Computed properties of TaW3S8 (Imm2)

TaW3S8 was modelled from TaW3Se8 (Imm2; itself made from WSe2 by substitution) by replacing Se by S.

How was it computed?
We optimised the atoms and lattice with plane-wave rev-vdW-DF2 in VASP, keeping the symmetry.

Computing times, on virtual CPUs of a shared server
Method | k-points | One run
rev-vdW-DF2 (VASP) | 9×9×9 | 2.8 min on 8 CPUs
One run is the wall time to compute the 12-atom cell from scratch, at fixed geometry with those k-points, plus any analysis of its bands, orbitals and charges, which differs between methods.

The density of states is a broadened average over interpolated bands, and can be 20% or more from the value at the Fermi level itself. The orbitals' densities at the program's own Fermi level add up to more than the rev-vdW-DF2 density of states. Two such values in three are over 10% too low, and some by half. The formation energy's elemental references include the S8 molecule.

Where are the atoms?
The crystal is orthorhombic (Imm2). Its primitive cell in POSCAR format:
TaW3S8
1.0
-3.2103 0 0
0 0 -5.563
1.6051 -12.2526 -2.7815
S Ta W
8 1 3
Direct
0.065 0.2717 0.13
0.8137 0.853 0.6275
0.935 0.4017 0.87
0.6863 0.9806 0.3726
0.5639 0.7652 0.1277
0.3137 0.3532 0.6274
0.4361 0.893 0.8723
0.1863 0.4805 0.3725
0.5 0.1698 0
0 0.6642 0
0.75 0.5835 0.5
0.25 0.0835 0.5

What does the calculation predict?
Property | rev-vdW-DF2
Formation energy (eV/atom) | −1.019
Volume per atom (Å³) | 18.23
Density of states within 0.4 eV of E_F (states/eV per atom) | 0.22

It has no band gap in rev-vdW-DF2, and the states at the Fermi level are mainly W d, Ta d and S p. The tight-binding model GFN1-xTB disagrees on the volume per atom, giving 16.84 Å³.